Crystal record: Mo4Si2CN (P-3m1)

Mo4Si2CN was modelled from Ti4Si2CN (P-3m1) by replacing Ti by Mo.

How was it computed?
Structure relaxed by r2SCAN in our DFT code. Also run on that structure: the hybrid HSE06 (our DFT code). Relaxed separately: PBEsol (our DFT code).

Computing times, on virtual CPUs of a shared AMD EPYC server
Method | k-points | One run
r2SCAN (our DFT code) | 14×14×3 | 31 s on 1 CPU
PBEsol (our DFT code) | 14×14×3 | 20 s on 1 CPU
r2SCAN+SOC (our DFT code) | 14×14×3 | 70 s on 1 CPU
r2SCAN-L (VASP) | 14×14×3 | not given
HSE06 (our DFT code) | 11×11×3 | 36 s on 4 CPUs
One run is the wall time to compute the 8-atom cell from scratch, at fixed geometry with those k-points, plus any analysis of its bands, orbitals and charges, which differs between methods.

The formation energy's elemental references include diamond-cubic C. HSE06 tends to make a metal's bands too wide and its moments too large, so a GGA is often nearer to measurement. The density of states is a broadened average over interpolated bands, and can be 20% or more from the value at the Fermi level itself.

What does the calculation predict?
Property | Method and value
Formation energy (eV/atom) | r2SCAN gives −0.117, PBEsol gives −0.228
Volume per atom (Å³) | r2SCAN gives 12.58, PBEsol gives 12.43
Bulk modulus (GPa) | PBEsol gives 210
Density of states at E_F (states/eV per atom) | r2SCAN gives 0.80, HSE06 gives 0.67, PBEsol gives 0.79
Highest phonon at Γ (cm⁻¹) | PBEsol gives 609

It has no band gap in r2SCAN, and the states at the Fermi level are mainly Mo d. It has none in HSE06 either. The machine-learned potential PET-MAD-S 1.6 has no result, as it relaxes the crystal to another structure.

What is known of its stability?
At 0 K, PBEsol finds an imaginary vibration in a supercell of 400 atoms, which may only come from too few k-points, though PBEsol in the program VASP finds no imaginary vibration at the zone centre.

Where are the atoms?
data_Mo4Si2CN
_symmetry_space_group_name_H-M 'P-3m1'
_symmetry_Int_Tables_number 164
_cell_length_a 3.04
_cell_length_b 3.04
_cell_length_c 12.571
_cell_angle_alpha 90
_cell_angle_beta 90
_cell_angle_gamma 120
loop_
_atom_site_label
_atom_site_fract_x
_atom_site_fract_y
_atom_site_fract_z
C1 0 0 0
N1 0 0 0.5
Si1 0.6667 0.3333 0.2495
Mo1 0.3333 0.6667 0.0946
Mo2 0.3333 0.6667 0.4003